MgZnSe2 (P4/mmm)

MgZnSe2 was modelled from MgSe (Fm-3m) by replacing 50% of the Mg by Zn in an ordered pattern.

We optimised the atoms and lattice with plane-wave PBE in our DFT code, keeping the symmetry. For comparison we relaxed it with the machine-learned potential PET-OMAD-S, MS2 (GPAW) and WC (Quantum ESPRESSO).

Computing times, on virtual CPUs of a shared Intel Xeon (Granite Rapids) server
Method | k-points | One run
PBE (our DFT code) | 9×9×6 | 27 s on 1 CPU
WC (Quantum ESPRESSO) | 9×9×6 | not given
MS2 (GPAW) | 9×9×6 | not given
PET-OMAD-S | n/a | under 1 s on 1 CPU
One run is the wall time to compute the 4-atom cell from scratch, at fixed geometry with those k-points, plus any analysis of its bands, orbitals and charges, which differs between methods.

The density of states is a broadened average over interpolated bands, and can be 20% or more from the value at the Fermi level itself. The orbitals' densities at the program's own Fermi level add up to more than the PBE density of states. Two such values in three are over 10% too low, and some by half.

Tetragonal, P4/mmm (No. 123), with a = 3.848 Å, c = 5.446 Å
Zn 1a (0, 0, 0)
Mg 1d (1/2, 1/2, 1/2)
Se 1b (0, 0, 1/2), 1c (1/2, 1/2, 0)

Property | PBE | PET-OMAD-S | MS2 | WC
Formation energy (eV/atom) | −0.809 | −0.827 | −0.854 | −0.825
Volume per atom (Å³) | 20.16 | 19.29 | 19.40 | 19.32
Bulk modulus (GPa) | 65 | 70 | n/a | n/a
Density of states at E_F (states/eV per atom) | 0.14 | n/a | 0.10 | 0.15
Shear modulus (GPa) | 36 | 39 | n/a | n/a
Debye temperature from elasticity (K) | 324 | 335 | n/a | n/a
Highest phonon at Γ (cm⁻¹) | 215 | 234 | n/a | n/a

It has no band gap in PBE, and the states at the Fermi level are mainly Se p.

At 0 K, PBE finds a vibration that is very soft or unstable, though local-orbital PBEsol in the program SIESTA finds no imaginary vibration at the zone centre.